Crystal record: TiNb2As (I-4)

The starting structure is a calculated one from the Alexandria database (agm005797176).

Method
r2SCAN: meta-GGA DFT (our DFT code), gave the structure
HSE06: hybrid DFT (our DFT code), at the r2SCAN geometry
PBEsol: plane-wave DFT (our DFT code), relaxed for itself
SevenNet-l3i5: machine-learned potential, relaxed for itself

Computing times, on virtual CPUs of a shared AMD EPYC server
Method | k-points | One run
r2SCAN (our DFT code) | 7×7×7 | 2 min on 2 CPUs
r2SCAN (VASP) | 7×7×7 | not given
PBEsol (our DFT code) | 7×7×7 | 2.6 min on 1 CPU
r2SCAN (our DFT code, second run) | 7×7×7 | 84 s on 2 CPUs
HSE06 (our DFT code) | 7×7×7 | 3.1 min on 16 CPUs
SevenNet-l3i5 | n/a | under 1 s on 1 CPU
PBEsol+DMFT (w2dynamics) | 8×8×8 | not given
One run is the wall time to compute the 16-atom cell from scratch, at fixed geometry with those k-points, plus any analysis of its bands, orbitals and charges, which differs between methods. DMFT's k-points and times are for primitive cells, which can have fewer atoms, and one run covers its bands and all the iterations of its loop.

HSE06 tends to make a metal's bands too wide and its moments too large, so a GGA is often nearer to measurement. The density of states is a broadened average over interpolated bands, and can be 20% or more from the value at the Fermi level itself.

Properties
Property | r2SCAN | HSE06 | PBEsol | SevenNet-l3i5
Formation energy (eV/atom) | −0.589 | n/a | −0.557 | −0.512
Volume per atom (Å³) | 17.02 | n/a | 16.59 | 17.33
Bulk modulus (GPa) | n/a | n/a | 180 | 146
Density of states within 0.4 eV of E_F (states/eV per atom) | 0.75 | 0.56 | 0.81 | n/a
Shear modulus (GPa) | n/a | n/a | 64 | 42
Debye temperature from elasticity (K) | n/a | n/a | 377 | 310
Highest phonon at Γ (cm⁻¹) | n/a | n/a | 300 | 261

It has no band gap in r2SCAN, and the states at the Fermi level are mainly Nb d and Ti d. It has none in HSE06 either. Dynamical mean-field theory (PBEsol+DMFT in w2dynamics; U = 3 eV and J = 0.48 eV on Nb d; U = 3.7 eV and J = 0.57 eV on Ti d; a static U of 2 eV on As p) describes the paramagnet at 600 K. Such results depend on U and J, and some true Mott insulators stay metals. The paramagnet is a Fermi liquid. It has a mass enhancement of 1.1 and no large unscreened d moment.

Stability
At 0 K, PBEsol finds no imaginary vibration at the zone centre.

Structure
data_TiNb2As
_symmetry_space_group_name_H-M 'I-4'
_symmetry_Int_Tables_number 82
_cell_length_a 10.283
_cell_length_b 10.283
_cell_length_c 5.15
_cell_angle_alpha 90
_cell_angle_beta 90
_cell_angle_gamma 90
loop_
_atom_site_label
_atom_site_fract_x
_atom_site_fract_y
_atom_site_fract_z
Ti1 0.3106 0.2802 0.2538
As1 0.5305 0.2108 0.0127
Nb1 0.0171 0.6443 0.0103
Nb2 0.0827 0.0987 0.2302